Relaxed structures: ZnZrO3

Films of ZnZrO3 with (11-20) faces were cut to different thicknesses. Each has the bulk's composition, and bare surfaces. The in-plane lattice was held at the bulk's, and all atoms relaxed.

The (11-20) surface of ZnZrO3 (R3c), 5.3 Å film, relaxed in PBEsol (VASP):
20
Lattice="7.7628 -0.0018 0 -0.5429 5.6523 0 0 0 17.6995" pbc="T T F"
O 5.541 2.632 6.549
O 0.318 5.003 6.716
O 2.984 0.935 7.022
Zn 6.617 3.944 7.26
Zn 2.311 4.587 7.276
Zr 1.034 1.027 7.79
Zr 4.862 1.332 7.787
O 4.119 4.833 8.078
O 1.452 3.04 8.187
O 6.862 0.919 8.392
O 6.591 3.745 9.307
O 1.723 0.214 9.512
O 4.391 2.007 9.621
Zr 0.762 3.853 9.91
Zr 4.591 4.158 9.912
Zn 6.889 1.118 10.44
Zn 2.582 1.761 10.424
O 2.712 3.761 10.677
O 0.589 2.177 10.984
O 5.269 5.458 11.15

The (11-20) surface of ZnZrO3 (R3c), 7.9 Å film, relaxed in PBEsol (VASP):
30
Lattice="7.7628 -0.0018 0 -0.5429 5.6523 0 0 0 20.3439" pbc="T T F"
O 5.596 2.751 6.489
O 2.745 1.757 6.823
O 0.72 4.731 6.933
Zr 4.682 1.326 7.394
Zn 6.947 3.669 7.369
Zn 2.391 3.735 7.462
Zr 1.118 0.901 7.825
O 6.887 1.05 8.111
O 3.872 4.893 8.062
O 1.377 2.787 8.885
O 4.274 2.126 9.134
O 6.658 3.832 9.379
O 1.79 0.154 9.536
Zr 4.618 4.093 9.858
Zn 6.57 1.746 9.972
Zn 2.689 1.746 10.372
Zr 0.736 4.094 10.486
O 5.671 0.153 10.808
O 2.776 3.833 10.965
O 0.392 2.127 11.21
O 5.258 2.786 11.459
O 3.006 1.051 12.233
O -0.009 4.894 12.282
Zr 4.999 0.9 12.519
Zr 0.8 1.327 12.95
Zn 6.273 3.735 12.882
Zn 3.065 3.67 12.975
O 4.601 4.73 13.411
O 6.626 1.756 13.521
O 1.715 2.752 13.855

The (11-20) surface of ZnZrO3 (R3c), 10.6 Å film, relaxed in PBEsol (VASP):
40
Lattice="7.7628 -0.0018 0 -0.5429 5.6523 0 0 0 22.9883" pbc="T T F"
O 5.69 2.571 6.462
O 0.337 5.022 6.719
O 2.978 0.946 6.937
Zn 6.766 3.837 7.235
Zn 2.258 4.574 7.422
Zr 4.865 1.247 7.585
Zr 1.033 1.063 7.798
O 4.098 4.794 8.169
O 1.401 3.038 8.318
O 6.857 0.924 8.422
O 4.39 2.054 9.345
O 6.621 3.752 9.338
O 1.834 0.16 9.395
Zr 4.684 4.092 9.962
Zr 0.72 3.94 10.145
Zn 6.481 1.53 10.281
Zn 2.807 1.577 10.4
O 2.756 3.682 10.778
O 0.502 2.071 11.065
O 5.122 5.631 11.247
O 5.393 2.804 11.741
O 0.231 4.897 11.923
O 3.028 0.856 12.21
Zn 2.535 4.403 12.588
Zn 6.21 4.356 12.708
Zr 0.992 1.114 12.843
Zr 4.955 1.266 13.026
O 1.562 2.986 13.593
O 4.119 4.881 13.643
O 6.892 0.926 13.651
O 6.585 3.751 14.566
O 1.673 0.212 14.67
O 4.369 1.968 14.82
Zr 0.762 3.889 15.19
Zr 4.594 4.073 15.403
Zn 2.529 1.748 15.567
Zn 7.037 1.011 15.753
O 2.706 3.772 16.051
O 0.609 2.196 16.269
O 5.418 5.397 16.526
